Relaxed structures: ZrSSe

In ZrSSe, one Zr atom in 12 (next to 3 S and 3 Se) was replaced by Al, Ga or In. All runs used one cell of 36 atoms, in which the atoms and the lattice relaxed.

ZrSSe (P1), relaxed in rVV10:
36
Lattice="6.0107 3.7618 6.4933 -6.0596 3.7609 6.5405 -0.0253 -7.5172 6.5137" pbc="T T T"
Zr 0.012 -1.914 3.274
Se -1.618 0.001 4.324
S 1.447 -1.877 5.434
S 1.447 1.881 5.435
Zr 0.028 -3.759 6.503
Zr 0.044 0.001 6.493
Se -1.618 -5.644 7.592
Se -1.618 -1.871 7.594
Se -1.618 1.875 7.594
Se 4.418 1.889 7.571
S 1.423 -3.757 8.674
S -4.612 0.002 8.699
Se 1.604 0.003 8.716
Se -4.431 3.762 8.741
S 1.423 3.762 8.676
Zr -0.014 -5.601 9.789
Zr -0.013 -1.912 9.79
Zr -0.014 1.918 9.791
Zr -0.012 5.607 9.792
Se 4.392 -3.757 10.815
Se -1.643 0.002 10.84
S 4.576 0.003 10.848
S -1.46 -3.757 10.87
S -1.459 3.762 10.872
S 1.422 -1.875 11.95
S -4.613 -1.877 11.973
S 1.422 1.883 11.95
S 1.422 5.644 11.952
Zr -6.016 -3.757 13.032
Zr 0.003 -3.757 13.019
Zr 0.02 0.003 13.009
Zr 0.004 3.762 13.021
Se -1.643 -1.869 14.11
Se -1.643 1.877 14.11
Se 1.579 0.005 15.232
Zr -0.038 1.92 16.307

Al substituting for Zr (next to 3 S and 3 Se) in ZrSSe (P1), 1 in 12, relaxed in rVV10:
36
Lattice="5.961 3.7384 6.4652 -6.0275 3.7498 6.5236 -0.0236 -7.4923 6.4968" pbc="T T T"
Zr 0.026 -1.916 3.256
Se -1.621 -0.004 4.303
S 1.444 -1.871 5.424
S 1.441 1.876 5.425
Zr 0.021 -3.756 6.478
Zr 0.029 0.005 6.477
Se 4.37 1.871 7.542
Se -1.619 -5.632 7.566
Se -1.635 -1.872 7.574
Se -1.633 1.869 7.569
S 1.419 -3.742 8.651
S -4.566 0 8.672
Se 1.587 0.005 8.688
Se -4.403 3.754 8.706
S 1.373 3.814 8.7
Zr -0.015 -5.577 9.761
Zr -0.027 -1.904 9.775
Zr -0.024 1.957 9.771
Al -0.042 5.537 9.774
Se 4.395 -3.815 10.744
S -1.469 -3.748 10.844
Se -1.654 0.005 10.81
S 4.523 -0.013 10.799
S -1.441 3.81 10.803
S 1.365 5.609 11.813
S -4.567 -1.864 11.943
S 1.425 -1.87 11.911
S 1.42 1.865 11.915
Zr 0.007 3.756 12.947
Zr -5.977 -3.767 12.953
Zr 0.008 -3.73 13.01
Zr 0.005 -0.011 12.993
Se -1.603 -1.875 14.143
Se -1.658 1.878 14.055
Se 1.503 -0.081 15.222
Zr -0.046 1.877 16.249

Ga substituting for Zr (next to 3 S and 3 Se) in ZrSSe (P1), 1 in 12, relaxed in rVV10:
36
Lattice="6.0116 3.7863 6.5622 -6.0471 3.8036 6.5849 -0.0035 -7.4389 6.4865" pbc="T T T"
Zr 0.051 -1.893 3.3
Se -1.612 -0.013 4.358
S 1.455 1.87 5.439
S 1.468 -1.847 5.465
S -4.449 1.994 5.664
Zr 0.034 -3.729 6.515
Zr 0.055 0.025 6.529
Zr -5.897 3.755 6.577
Zr 0.116 3.761 6.578
Se -1.601 -5.585 7.605
Se -1.624 -1.829 7.626
Se 4.477 1.889 7.64
Se -1.56 1.914 7.689
S 1.56 3.701 8.575
S 1.428 -3.679 8.686
Se 1.649 0.002 8.721
S -4.542 0.056 8.788
Se -4.406 3.838 8.85
Zr -0.02 -5.497 9.796
Zr -0.022 -1.824 9.842
Zr 0.181 2.079 9.782
S -1.439 -3.68 10.898
S 4.593 0.045 10.912
Se -1.573 0.141 10.876
S -1.278 3.933 10.892
Se 4.281 -3.542 10.993
S -4.573 -1.759 11.993
S 1.451 -1.754 11.967
S 1.519 1.96 12.021
Zr 0.068 0.136 13.042
Zr 0.18 3.936 13.067
Se -1.733 -1.796 13.967
Se -1.554 2.012 14.164
Se 1.335 -0.202 15.46
Ga -0.777 -1.505 16.2
Zr 0.018 2.025 16.376

In substituting for Zr (next to 3 S and 3 Se) in ZrSSe (P1), 1 in 12, relaxed in rVV10:
36
Lattice="5.9806 3.7815 6.5149 -6.0306 3.7759 6.5659 -0.0297 -7.5233 6.5207" pbc="T T T"
Zr 0.018 -1.923 3.285
Se -1.615 0.005 4.336
S 1.445 1.875 5.449
S 1.443 -1.875 5.454
Zr 0.032 -3.761 6.518
Zr 0.036 0.01 6.512
Zr -5.941 3.755 6.531
Zr 0.057 3.768 6.543
Se -1.612 -5.641 7.617
Se -1.618 -1.872 7.614
Se -1.612 1.888 7.618
Se 4.394 1.899 7.6
S 1.424 -3.756 8.69
S -4.584 0.022 8.741
Se 1.597 -0.005 8.729
S 1.442 3.732 8.674
Se -4.408 3.785 8.786
Zr -0.017 -5.593 9.807
Zr -0.006 -1.901 9.826
Zr 0.005 1.976 9.829
S -1.449 -3.756 10.883
Se 4.308 -3.651 10.915
Se -1.625 0.011 10.852
S 4.547 0.033 10.883
S -1.506 3.698 10.963
S -4.583 -1.866 12.011
S 1.429 -1.86 11.981
S 1.433 1.908 11.979
S 1.439 5.671 12.049
Zr 0.023 3.812 13.035
Zr 0.026 0.023 13.053
Se -1.696 -1.867 14.016
Se -1.631 1.889 14.166
Se 1.584 0.069 15.251
In -0.185 -1.839 16.309
Zr -0.031 1.948 16.35
